Relaxed structures: NiSi

In NiSi, one Ni atom in 16 was replaced by Fe or Cu. All runs used one cell of 32 atoms, in which the atoms and the lattice relaxed.

Cu substituting for Ni in NiSi (Pnma), 1 in 16, relaxed in PBE:
32
Lattice="-5.605 -5.1647 0 -5.6106 5.1707 0 -0.0028 5.1677 -6.7909" pbc="T T T"
Ni -7.359 2.628 -5.942
Si -5.149 3.51 -5.942
Ni -6.675 5.229 -5.942
Ni -1.066 5.19 -5.942
Si -8.937 6.052 -5.942
Si -3.275 6.086 -5.942
Cu -7.39 7.809 -5.942
Si -5.084 8.702 -5.942
Ni -3.866 2.544 -4.256
Ni -4.562 -0.041 -4.227
Si -6.096 1.659 -4.242
Ni -9.457 2.545 -4.238
Si -7.935 4.249 -4.244
Si -2.345 4.278 -4.205
Ni -4.55 5.118 -4.249
Si -6.052 6.818 -4.217
Si -3.282 0.936 -2.553
Ni -1.745 2.629 -2.562
Si -5.131 3.507 -2.552
Ni -6.661 5.212 -2.556
Si -5.129 -1.661 -2.541
Ni -6.658 0.045 -2.537
Si -8.89 0.939 -2.54
Ni -7.353 2.631 -2.532
Si -6.093 -3.509 -0.851
Si -2.342 -0.89 -0.888
Ni -10.169 -0.038 -0.867
Si -6.049 1.65 -0.876
Ni -3.85 2.542 -0.855
Ni -3.863 -2.623 -0.838
Si -7.932 -0.918 -0.849
Ni -4.547 -0.05 -0.844

Cu substituting for Ni in NiSi (Pnma), 1 in 16, relaxed in r2SCAN:
32
Lattice="-5.5598 -5.1089 0 -5.5654 5.1148 0 -0.0028 5.1118 -6.7381" pbc="T T T"
Ni -7.297 2.597 -5.896
Si -5.109 3.471 -5.896
Ni -1.06 5.133 -5.896
Ni -6.625 5.17 -5.896
Si -8.863 5.986 -5.896
Si -3.246 6.018 -5.896
Cu -7.327 7.721 -5.896
Si -5.048 8.607 -5.896
Ni -4.522 -0.038 -4.194
Si -6.043 1.643 -4.209
Ni -9.385 2.52 -4.206
Ni -3.838 2.52 -4.221
Si -7.875 4.205 -4.212
Si -2.328 4.232 -4.174
Ni -4.51 5.066 -4.215
Si -6 6.744 -4.183
Si -5.091 -1.644 -2.522
Ni -6.608 0.041 -2.518
Si -8.815 0.928 -2.521
Si -3.252 0.925 -2.533
Ni -7.291 2.6 -2.513
Ni -1.728 2.597 -2.54
Si -5.094 3.468 -2.532
Ni -6.61 5.153 -2.535
Si -2.326 -0.88 -0.88
Ni -10.084 -0.035 -0.86
Si -5.997 1.632 -0.87
Si -6.04 -3.469 -0.844
Ni -3.835 -2.592 -0.832
Si -7.872 -0.907 -0.842
Ni -4.508 -0.046 -0.839
Ni -3.822 2.517 -0.847
